Relaxed structures: Al3Ag

Films of Al3Ag with (111) faces were cut to different thicknesses. Each has the bulk's composition, and bare surfaces. The in-plane lattice was held at the bulk's, and all atoms relaxed.

The (111) surface of Al3Ag (Pm-3m), 4.7 Å film, relaxed in PBE (VASP):
8
Lattice="5.7663 0 0 -2.8832 4.9938 0 0 0 15.3542" pbc="T T F"
Ag 0 1.665 6.443
Al 2.883 1.659 6.476
Al -1.437 4.164 6.476
Al 1.437 4.164 6.476
Al 1.447 0.829 8.879
Al 4.32 0.829 8.879
Al 0 3.335 8.879
Ag 2.883 3.329 8.911

The (111) surface of Al3Ag (Pm-3m), 9.4 Å film, relaxed in PBE (VASP):
16
Lattice="5.7663 0 0 -2.8832 4.9938 0 0 0 20.0627" pbc="T T F"
Ag 0 1.665 6.326
Al 2.883 1.681 6.499
Al -1.456 4.153 6.499
Al 1.456 4.153 6.499
Al 1.438 0.834 8.832
Al 4.328 0.834 8.832
Al 0 3.325 8.832
Ag 2.883 3.329 8.919
Ag 2.883 0 11.144
Al 0 0.004 11.231
Al -1.438 2.495 11.231
Al 1.438 2.495 11.231
Al 2.883 1.648 13.564
Al -1.427 4.17 13.564
Al 1.427 4.17 13.564
Ag 0 1.665 13.736

The (111) surface of Al3Ag (Pm-3m), 14.1 Å film, relaxed in PBE (VASP):
24
Lattice="5.7663 0 0 -2.8832 4.9938 0 0 0 24.7711" pbc="T T F"
Ag 0 1.665 6.285
Al 2.883 1.678 6.449
Al -1.454 4.155 6.449
Al 1.454 4.155 6.449
Al 1.44 0.833 8.809
Al 4.326 0.833 8.809
Al 0 3.327 8.809
Ag 2.883 3.329 8.861
Ag 2.883 0 11.124
Al 0 0.008 11.217
Al -1.435 2.493 11.217
Al 1.435 2.493 11.217
Ag 0 1.665 13.647
Al 2.883 1.657 13.554
Al -1.435 4.165 13.554
Al 1.435 4.165 13.554
Ag 2.883 3.329 15.91
Al 1.443 0.831 15.962
Al 4.323 0.831 15.962
Al 0 3.331 15.962
Al 1.454 2.504 18.322
Al 4.313 2.504 18.322
Al 2.883 4.98 18.322
Ag 2.883 0 18.486

The (111) surface of Al3Ag (Pm-3m), 18.8 Å film, relaxed in PBE (VASP):
32
Lattice="5.7663 0 0 -2.8832 4.9938 0 0 0 29.4796" pbc="T T F"
Ag 0 1.665 6.283
Al 2.883 1.675 6.411
Al -1.451 4.156 6.411
Al 1.451 4.156 6.411
Al 1.438 0.834 8.766
Al 4.329 0.834 8.766
Al 0 3.325 8.766
Ag 2.883 3.329 8.815
Ag 2.883 0 11.09
Al 0 0.001 11.168
Al -1.441 2.497 11.168
Al 1.441 2.497 11.168
Al 2.883 1.663 13.53
Al -1.44 4.162 13.53
Al 1.44 4.162 13.53
Ag 0 1.665 13.554
Al 1.443 0.832 15.95
Al 4.324 0.832 15.95
Al 0 3.331 15.95
Ag 2.883 3.329 15.925
Al -1.442 2.497 18.311
Al 1.442 2.497 18.311
Al -2.883 4.993 18.311
Ag 2.883 0 18.39
Ag 0 1.665 20.665
Al 2.883 1.669 20.713
Al -1.445 4.159 20.713
Al 1.445 4.159 20.713
Al 1.432 0.838 23.069
Al 4.334 0.838 23.069
Al 0 3.318 23.069
Ag 2.883 3.329 23.196
